Relaxed structures: NiCu2Sn4

Films of NiCu2Sn4 with (010) faces were cut to different thicknesses. Each has the bulk's composition, and bare surfaces. Indices refer to the conventional cell of the ordered crystal (C2/m). The in-plane lattice was held at the bulk's, and all atoms relaxed.

The (010) surface of NiCu2Sn4 (C2/m), 4.1 Å film, relaxed in r2SCAN:
14
Lattice="12.1328 -0.0343 0 -0.9262 5.2772 0 0 0 15.0581" pbc="T T F"
Sn 10.693 1.49 5.994
Sn 0.513 3.753 5.994
Sn 4.225 0.768 6.63
Sn 6.982 4.475 6.63
Cu 8.084 2.013 6.811
Cu 3.123 3.23 6.811
Ni 0 0 7.469
Ni 5.603 2.621 7.589
Cu 9.652 0.574 8.248
Cu 1.554 4.668 8.248
Sn 1.378 1.854 8.428
Sn 9.828 3.389 8.428
Sn 7.043 1.097 9.065
Sn 4.164 4.146 9.065

The (010) surface of NiCu2Sn4 (C2/m), 4.1 Å film, relaxed in PBEsol:
14
Lattice="12.0006 0 0 -0.9012 5.2673 0 0 0 15.0581" pbc="T T F"
Sn 10.609 1.48 6.017
Sn 0.49 3.787 6.017
Sn 4.178 0.746 6.638
Sn 6.922 4.522 6.638
Cu 7.999 2.036 6.786
Cu 3.101 3.232 6.786
Ni 5.55 2.634 7.506
Ni 0 0 7.552
Cu 9.552 0.598 8.272
Cu 1.548 4.669 8.272
Sn 1.372 1.888 8.42
Sn 9.727 3.379 8.42
Sn 6.941 1.153 9.041
Sn 4.158 4.114 9.041

The (010) surface of NiCu2Sn4 (C2/m), 4.1 Å film, relaxed in r2SCAN+rVV10:
14
Lattice="12.0531 -0.0172 0 -0.9128 5.2574 0 0 0 15.0581" pbc="T T F"
Sn 10.619 1.499 5.99
Sn 0.521 3.742 5.99
Sn 4.2 0.763 6.637
Sn 6.94 4.477 6.637
Cu 8.023 2.011 6.8
Cu 3.117 3.23 6.8
Ni 0 0 7.469
Ni 5.57 2.62 7.589
Cu 9.6 0.592 8.258
Cu 1.54 4.648 8.258
Sn 1.37 1.857 8.421
Sn 9.77 3.383 8.421
Sn 7.004 1.104 9.068
Sn 4.136 4.136 9.068

The (010) surface of NiCu2Sn4 (C2/m), 6.2 Å film, relaxed in r2SCAN:
21
Lattice="12.1328 -0.0343 0 -0.9262 5.2772 0 0 0 17.1162" pbc="T T F"
Sn 3.868 0.808 6.399
Sn 7.338 4.435 6.399
Sn 11.006 1.187 6.497
Sn 0.2 4.056 6.497
Ni 5.603 2.621 6.619
Cu 8.234 1.884 6.687
Cu 2.972 3.359 6.687
Ni 0 0 8.558
Cu 9.379 0.54 8.558
Sn 6.497 1.307 8.558
Sn 1.658 1.88 8.558
Sn 9.549 3.363 8.558
Sn 4.71 3.936 8.558
Cu 1.827 4.703 8.558
Cu 8.234 1.884 10.429
Cu 2.972 3.359 10.429
Ni 5.603 2.621 10.497
Sn 11.006 1.187 10.619
Sn 0.2 4.056 10.619
Sn 3.868 0.808 10.718
Sn 7.338 4.435 10.718

The (010) surface of NiCu2Sn4 (C2/m), 6.2 Å film, relaxed in PBEsol:
21
Lattice="12.0006 0 0 -0.9012 5.2673 0 0 0 17.1162" pbc="T T F"
Sn 3.865 0.787 6.417
Sn 7.234 4.481 6.417
Sn 10.883 1.227 6.511
Sn 0.216 4.04 6.511
Ni 5.55 2.634 6.613
Cu 8.141 1.93 6.67
Cu 2.959 3.337 6.67
Ni 0 0 8.558
Cu 9.256 0.564 8.558
Sn 6.445 1.327 8.558
Sn 1.647 1.89 8.558
Sn 9.452 3.377 8.558
Sn 4.655 3.94 8.558
Cu 1.843 4.703 8.558
Cu 8.141 1.93 10.447
Cu 2.959 3.337 10.447
Ni 5.55 2.634 10.503
Sn 10.883 1.227 10.606
Sn 0.216 4.04 10.606
Sn 3.865 0.787 10.699
Sn 7.234 4.481 10.699

The (010) surface of NiCu2Sn4 (C2/m), 6.2 Å film, relaxed in r2SCAN+rVV10:
21
Lattice="12.0531 -0.0172 0 -0.9128 5.2574 0 0 0 17.1162" pbc="T T F"
Sn 3.857 0.793 6.392
Sn 7.284 4.447 6.392
Sn 10.935 1.203 6.5
Sn 0.206 4.037 6.5
Ni 5.57 2.62 6.616
Cu 8.181 1.902 6.68
Cu 2.96 3.338 6.68
Ni 0 0 8.558
Cu 9.308 0.555 8.558
Sn 6.463 1.312 8.558
Sn 1.66 1.874 8.558
Sn 9.481 3.366 8.558
Sn 4.678 3.928 8.558
Cu 1.833 4.686 8.558
Cu 8.181 1.902 10.436
Cu 2.96 3.338 10.436
Ni 5.57 2.62 10.5
Sn 10.935 1.203 10.616
Sn 0.206 4.037 10.616
Sn 3.857 0.793 10.724
Sn 7.284 4.447 10.724

The (010) surface of NiCu2Sn4 (C2/m), 8.2 Å film, relaxed in r2SCAN:
28
Lattice="12.1328 -0.0343 0 -0.9262 5.2772 0 0 0 19.1742" pbc="T T F"
Sn 3.967 0.76 6.366
Sn 10.876 1.217 6.421
Sn 0.331 4.025 6.421
Sn 7.239 4.483 6.366
Cu 8.117 1.871 6.673
Cu 3.09 3.372 6.673
Ni 5.603 2.621 6.777
Ni 0 0 8.344
Sn 1.771 1.807 8.323
Sn 9.435 3.436 8.323
Cu 9.305 0.587 8.633
Cu 1.902 4.655 8.633
Sn 6.536 1.336 8.734
Sn 4.67 3.907 8.734
Sn 11.2 1.252 10.44
Sn 0.007 3.991 10.44
Cu 8.431 2 10.542
Cu 2.776 3.243 10.542
Ni 5.603 2.621 10.831
Sn 3.832 0.815 10.851
Sn 7.375 4.428 10.851
Ni 0 0 12.397
Cu 9.619 0.716 12.502
Cu 1.588 4.526 12.502
Sn 6.86 1.37 12.754
Sn 1.636 1.861 12.808
Sn 9.57 3.381 12.808
Sn 4.346 3.873 12.754

The (010) surface of NiCu2Sn4 (C2/m), 8.2 Å film, relaxed in PBEsol:
28
Lattice="12.0006 0 0 -0.9012 5.2673 0 0 0 19.1742" pbc="T T F"
Sn 3.961 0.743 6.398
Sn 10.77 1.255 6.426
Sn 0.329 4.012 6.426
Sn 7.139 4.524 6.398
Cu 8.03 1.912 6.671
Cu 3.069 3.355 6.671
Ni 5.55 2.634 6.782
Ni 0 0 8.347
Sn 1.749 1.822 8.349
Sn 9.35 3.445 8.349
Cu 9.202 0.607 8.624
Cu 1.897 4.66 8.624
Sn 6.477 1.354 8.746
Sn 4.622 3.913 8.746
Sn 11.073 1.28 10.428
Sn 0.026 3.987 10.428
Cu 8.348 2.027 10.55
Cu 2.751 3.24 10.55
Sn 3.8 0.811 10.826
Ni 5.55 2.634 10.828
Sn 7.299 4.456 10.826
Ni 0 0 12.392
Cu 9.52 0.722 12.503
Cu 1.579 4.546 12.503
Sn 6.78 1.379 12.748
Sn 4.319 3.889 12.748
Sn 1.589 1.89 12.776
Sn 9.511 3.377 12.776

The (010) surface of NiCu2Sn4 (C2/m), 8.2 Å film, relaxed in r2SCAN+rVV10:
28
Lattice="12.0531 -0.0172 0 -0.9128 5.2574 0 0 0 19.1742" pbc="T T F"
Sn 3.944 0.756 6.375
Sn 10.817 1.235 6.423
Sn 0.323 4.005 6.423
Sn 7.197 4.484 6.375
Cu 8.073 1.882 6.674
Cu 3.068 3.358 6.674
Ni 5.57 2.62 6.776
Sn 1.759 1.81 8.341
Sn 9.381 3.43 8.341
Ni 0 0 8.353
Cu 9.252 0.6 8.631
Cu 1.889 4.64 8.631
Sn 6.498 1.338 8.731
Sn 4.643 3.902 8.731
Sn 11.126 1.265 10.443
Sn 0.015 3.975 10.443
Cu 8.372 2.003 10.543
Cu 2.769 3.237 10.543
Sn 3.811 0.81 10.833
Ni 5.57 2.62 10.821
Sn 7.329 4.43 10.833
Ni 0 0 12.399
Cu 9.551 0.721 12.501
Cu 1.59 4.519 12.501
Sn 6.806 1.368 12.751
Sn 1.627 1.864 12.799
Sn 9.514 3.376 12.799
Sn 4.334 3.872 12.751

The (010) surface of NiCu2Sn4 (C2/m), 10.3 Å film, relaxed in r2SCAN:
35
Lattice="12.1328 -0.0343 0 -0.9262 5.2772 0 0 0 21.2323" pbc="T T F"
Sn 3.884 0.794 6.431
Sn 11.014 1.182 6.447
Sn 0.192 4.061 6.447
Sn 7.322 4.449 6.431
Cu 8.218 1.862 6.686
Ni 5.603 2.621 6.694
Cu 2.988 3.38 6.686
Sn 1.692 1.848 8.412
Sn 9.514 3.394 8.412
Ni 0 0 8.543
Cu 9.425 0.618 8.626
Sn 6.547 1.321 8.614
Sn 4.66 3.922 8.614
Cu 1.782 4.625 8.626
Sn 3.78 0.859 10.616
Sn 11.197 1.23 10.616
Cu 8.371 1.879 10.616
Ni 5.603 2.621 10.616
Cu 2.836 3.364 10.616
Sn 0.009 4.012 10.616
Sn 7.426 4.384 10.616
Cu 9.425 0.618 12.606
Sn 6.547 1.321 12.618
Sn 4.66 3.922 12.618
Cu 1.782 4.625 12.606
Ni 0 0 12.689
Sn 1.692 1.848 12.82
Sn 9.514 3.394 12.82
Cu 8.218 1.862 14.546
Ni 5.603 2.621 14.538
Cu 2.988 3.38 14.546
Sn 3.884 0.794 14.801
Sn 11.014 1.182 14.786
Sn 0.192 4.061 14.786
Sn 7.322 4.449 14.801

The (010) surface of NiCu2Sn4 (C2/m), 10.3 Å film, relaxed in PBEsol:
35
Lattice="12.0006 0 0 -0.9012 5.2673 0 0 0 21.2323" pbc="T T F"
Sn 3.863 0.788 6.481
Sn 10.896 1.216 6.462
Sn 0.203 4.051 6.462
Sn 7.237 4.48 6.481
Cu 8.132 1.9 6.691
Ni 5.55 2.634 6.707
Cu 2.967 3.367 6.691
Sn 1.659 1.87 8.438
Sn 9.44 3.397 8.438
Ni 0 0 8.554
Cu 9.321 0.63 8.631
Sn 6.494 1.337 8.63
Sn 4.605 3.93 8.63
Cu 1.778 4.638 8.631
Sn 3.759 0.856 10.616
Sn 11.07 1.262 10.616
Cu 8.296 1.916 10.616
Ni 5.55 2.634 10.616
Cu 2.803 3.351 10.616
Sn 0.029 4.006 10.616
Sn 7.341 4.411 10.616
Cu 9.321 0.63 12.601
Sn 6.494 1.337 12.603
Sn 4.605 3.93 12.603
Cu 1.778 4.638 12.601
Ni 0 0 12.679
Sn 1.659 1.87 12.794
Sn 9.44 3.397 12.794
Cu 8.132 1.9 14.542
Ni 5.55 2.634 14.525
Cu 2.967 3.367 14.542
Sn 3.863 0.788 14.751
Sn 10.896 1.216 14.77
Sn 0.203 4.051 14.77
Sn 7.237 4.48 14.751

The (010) surface of NiCu2Sn4 (C2/m), 10.3 Å film, relaxed in r2SCAN+rVV10:
35
Lattice="12.0531 -0.0172 0 -0.9128 5.2574 0 0 0 21.2323" pbc="T T F"
Sn 3.862 0.789 6.44
Sn 7.279 4.451 6.44
Sn 10.944 1.193 6.45
Sn 0.196 4.048 6.45
Cu 8.169 1.874 6.69
Ni 5.57 2.62 6.699
Cu 2.972 3.366 6.69
Sn 1.681 1.851 8.426
Sn 9.459 3.39 8.426
Ni 0 0 8.549
Cu 9.364 0.626 8.63
Sn 6.51 1.324 8.619
Sn 4.63 3.916 8.619
Cu 1.777 4.614 8.63
Sn 3.763 0.852 10.616
Sn 11.122 1.245 10.616
Cu 8.317 1.892 10.616
Ni 5.57 2.62 10.616
Cu 2.823 3.349 10.616
Sn 0.019 3.996 10.616
Sn 7.377 4.388 10.616
Cu 9.364 0.626 12.602
Sn 6.51 1.324 12.614
Sn 4.63 3.916 12.614
Cu 1.777 4.614 12.602
Ni 0 0 12.683
Sn 1.681 1.851 12.807
Sn 9.459 3.39 12.807
Cu 8.169 1.874 14.543
Ni 5.57 2.62 14.534
Cu 2.972 3.366 14.543
Sn 3.862 0.789 14.793
Sn 10.944 1.193 14.782
Sn 0.196 4.048 14.782
Sn 7.279 4.451 14.793
